Relaxed structures: CaGeSi

In CaGeSi, one Si atom in 12 was replaced by Zn, Ga or As. All runs used one cell of 36 atoms, in which the atoms and the lattice relaxed.

CaGeSi (Cm), relaxed in PBE:
{"group": "Cm", "cell": {"a": 6.796, "b": 3.923, "c": 5.74, "beta": 113.22}, "sites": [["Ca", "2a", 0.4996, 0.5, 0.9986], ["Ge", "2a", 0.3004, 0.5, 0.4012], ["Si", "2a", 0.2, 0, 0.6001]]}

Zn substituting for Si in CaGeSi (Cm), 1 in 12, relaxed in PBE:
36
Lattice="1.977 -7.9887 -5.2412 -7.9069 -2.2822 5.2412 -1.9763 1.141 -10.4817" pbc="T T T"
Zn 0.003 -6.849 -12.619
Ca -5.929 -5.719 -10.48
Ca -2.023 -5.679 -10.49
Ca -3.942 -2.277 -10.48
Ge -1.94 -7.974 -8.383
Ge -7.907 -4.582 -8.371
Ge 0.005 -4.604 -8.383
Ge -3.987 -4.546 -8.38
Ge -5.915 -1.132 -8.371
Ge -5.889 -7.98 -8.347
Ge -1.963 -1.181 -8.347
Si -2.002 -5.691 -7.362
Si -5.914 -5.717 -7.35
Si -7.884 -2.295 -7.339
Si -3.936 -2.291 -7.35
Ca -3.971 -4.554 -5.253
Ca -5.898 -7.981 -5.247
Ca -1.976 -7.97 -5.241
Ca -7.915 -4.585 -5.246
Ca -0.016 -4.575 -5.241
Ca -1.967 -1.173 -5.247
Ca -9.868 -1.15 -5.217
Ca -5.917 -1.124 -5.246
Ge -3.987 -6.85 -3.133
Ge -0.037 -6.826 -3.107
Ge -5.94 -3.418 -3.131
Ge -1.991 -3.393 -3.133
Si -5.944 -8.015 -2.096
Si -2.006 -7.963 -2.115
Si -7.907 -4.606 -2.115
Si -3.959 -4.561 -2.103
Si -0.036 -4.552 -2.115
Si -5.895 -1.12 -2.115
Si -1.961 -1.116 -2.096
Ca -5.921 -3.429 -0.01
Ge -7.883 -2.296 2.11

Ga substituting for Si in CaGeSi (Cm), 1 in 12, relaxed in PBE:
36
Lattice="1.9714 -7.969 -5.2578 -7.8871 -2.2772 5.2578 -1.973 1.1391 -10.5172" pbc="T T T"
Ga -0.002 -6.83 -12.554
Ca -5.913 -5.7 -10.522
Ca -1.993 -5.68 -10.527
Ca -3.936 -2.276 -10.522
Ge -5.881 -7.959 -8.416
Ge -1.957 -7.965 -8.4
Ge -7.888 -4.564 -8.401
Ge 0.004 -4.569 -8.4
Ge -3.97 -4.539 -8.405
Ge -1.963 -1.174 -8.416
Ge -5.907 -1.133 -8.401
Si -5.906 -5.706 -7.378
Si -1.991 -5.681 -7.38
Si -7.871 -2.287 -7.358
Si -3.927 -2.278 -7.378
Ca -5.908 -7.971 -5.263
Ca -1.977 -7.956 -5.265
Ca -7.893 -4.573 -5.267
Ca -0.014 -4.556 -5.265
Ca -3.956 -4.547 -5.27
Ca -5.902 -1.124 -5.267
Ca -1.967 -1.144 -5.263
Ca -9.85 -1.144 -5.233
Ge -0.033 -6.812 -3.168
Ge -3.968 -6.834 -3.142
Ge -5.922 -3.412 -3.142
Ge -1.981 -3.393 -3.142
Si -5.926 -7.987 -2.101
Si -1.983 -7.949 -2.128
Si -7.892 -4.572 -2.116
Si -3.948 -4.552 -2.11
Si -0.023 -4.554 -2.128
Si -5.902 -1.125 -2.116
Si -1.962 -1.121 -2.101
Ca -5.913 -3.417 -0.008
Ge -7.865 -2.29 2.125

As substituting for Si in CaGeSi (Cm), 1 in 12, relaxed in PBE:
36
Lattice="1.9556 -7.9207 -5.2913 -7.8373 -2.2668 5.2913 -1.9611 1.1322 -10.5858" pbc="T T T"
Si -3.937 -6.804 -12.68
As -0.003 -6.79 -12.689
Si -1.958 -3.376 -12.68
Ca -1.994 -5.641 -10.581
Ge -5.812 -7.879 -8.482
Ge -1.961 -7.917 -8.472
Ge -3.915 -4.531 -8.463
Ge -0.006 -4.531 -8.472
Ge -1.965 -1.215 -8.482
Si -1.956 -5.662 -7.403
Si -5.885 -5.642 -7.392
Si -3.938 -2.27 -7.392
Ca -5.852 -7.909 -5.29
Ca -1.965 -7.935 -5.31
Ca -7.823 -4.528 -5.31
Ca -3.908 -4.535 -5.297
Ca 0.007 -4.518 -5.31
Ca -1.959 -1.165 -5.29
Ca -5.872 -1.148 -5.31
Ge -3.915 -6.787 -3.17
Ge -0.075 -6.749 -3.178
Ge -5.88 -3.397 -3.181
Ge -1.961 -3.404 -3.17
Si -5.879 -7.924 -2.112
Si -7.823 -4.537 -2.11
Si -3.925 -4.525 -2.116
Si -5.864 -1.144 -2.11
Si -1.958 -1.134 -2.112
Ca -3.937 -6.77 -0.016
Ca -5.884 -3.395 -0.009
Ca -1.987 -3.393 -0.016
Ca 0 0 -0.003
Ge -5.882 -5.656 2.119
Ge -7.847 -2.261 2.116
Ge -3.924 -2.265 2.119
Si -5.885 -3.394 3.175
